Relaxed structures: WNbO4

Films of WNbO4 with (010) faces were cut to different thicknesses. Each has the bulk's composition, and bare surfaces. Indices refer to the conventional cell of the ordered crystal (Cmmm). On the tetragonal axes of the simpler crystal in which Nb and W aren't told apart, (010) is of the type {110}. The in-plane lattice was held at the bulk's, and all atoms relaxed.

WNbO4 (Cmmm), relaxed in PBEsol (GPAW):
{"group": "Cmmm", "cell": {"a": 6.968, "b": 7.029, "c": 2.762}, "sites": [["Nb", "2a", 0, 0, 0], ["O", "4h", 0.2197, 0, 0.5], ["O", "4i", 0, 0.288, 0], ["W", "2c", 0, 0.5, 0.5]]}

The (010) surface of WNbO4 (Cmmm), 3.5 Å film, relaxed in PBEsol (GPAW):
6
Lattice="2.7616 0 0 0 6.9675 0 0 0 15.9894" pbc="T T F"
O 0 0 6.675
W 1.381 0 7.995
O 1.381 1.983 7.995
Nb 0 3.484 7.995
O 1.381 4.985 7.995
O 0 0 9.315

The (010) surface of WNbO4 (Cmmm), 7.0 Å film, relaxed in PBEsol (GPAW):
12
Lattice="2.7616 0 0 0 6.9675 0 0 0 19.5103" pbc="T T F"
O 0 0 6.322
W 1.381 0 7.682
O 1.381 2.002 7.926
O 1.381 4.966 7.926
Nb 0 3.484 8.356
O 0 0 9.284
O 0 3.484 10.226
Nb 0 0 11.155
O 1.381 1.482 11.584
O 1.381 5.486 11.584
W 1.381 3.484 11.829
O 0 3.484 13.189

The (010) surface of WNbO4 (Cmmm), 10.6 Å film, relaxed in PBEsol (GPAW):
18
Lattice="2.7616 0 0 0 6.9675 0 0 0 23.0312" pbc="T T F"
O 0 0 6.567
W 1.381 0 7.922
O 1.381 1.975 7.935
O 1.381 4.992 7.935
Nb 0 3.484 8.135
O 0 0 9.436
O 0 3.484 10.012
Nb 0 0 11.516
O 1.381 1.531 11.516
W 1.381 3.484 11.516
O 1.381 5.436 11.516
O 0 3.484 13.02
O 0 0 13.596
Nb 0 3.484 14.896
W 1.381 0 15.109
O 1.381 1.975 15.096
O 1.381 4.992 15.096
O 0 0 16.464

The (010) surface of WNbO4 (Cmmm), 14.1 Å film, relaxed in PBEsol (GPAW):
24
Lattice="2.7616 0 0 0 6.9675 0 0 0 26.552" pbc="T T F"
O 0 0 6.427
W 1.381 0 7.781
O 1.381 1.998 7.911
O 1.381 4.97 7.911
Nb 0 3.484 8.264
O 0 0 9.315
O 0 3.484 10.115
Nb 0 0 11.324
O 1.381 1.54 11.46
O 1.381 5.427 11.46
W 1.381 3.484 11.698
O 0 3.484 13.15
O 0 0 13.402
W 1.381 0 14.854
O 1.381 1.944 15.092
O 1.381 5.024 15.092
Nb 0 3.484 15.228
O 0 0 16.437
O 0 3.484 17.237
Nb 0 0 18.288
O 1.381 1.486 18.641
O 1.381 5.482 18.641
W 1.381 3.484 18.771
O 0 3.484 20.125
